Relaxed structures: TaNbCo3Al3

In TaNbCo3Al3, a fraction x of the Ta atoms was replaced by W. Every composition used one cell of 16 atoms with 2 of these sites, and the atoms and the lattice relaxed.

TaNbCo3Al3 (P4mm), relaxed in PBEsol (VASP):
{"group": "P4mm", "cell": {"a": 3.835, "c": 7.401}, "sites": [["Al", "1a", 0, 0, 0.9644], ["Al", "2c", 0, 0.5, 0.2662], ["Co", "1b", 0.5, 0.5, 0.4856], ["Co", "2c", 0, 0.5, 0.741], ["Nb", "1b", 0.5, 0.5, 0.9912], ["Ta", "1a", 0, 0, 0.5442]]}

WNbCo3Al3 (P4mm), relaxed in PBEsol (VASP):
{"group": "P4mm", "cell": {"a": 3.712, "c": 7.775}, "sites": [["Al", "1b", 0.5, 0.5, 0.9554], ["Al", "2c", 0, 0.5, 0.2712], ["Co", "1a", 0, 0, 0.5147], ["Co", "2c", 0, 0.5, 0.7329], ["Nb", "1a", 0, 0, 0.9883], ["W", "1b", 0.5, 0.5, 0.5335]]}
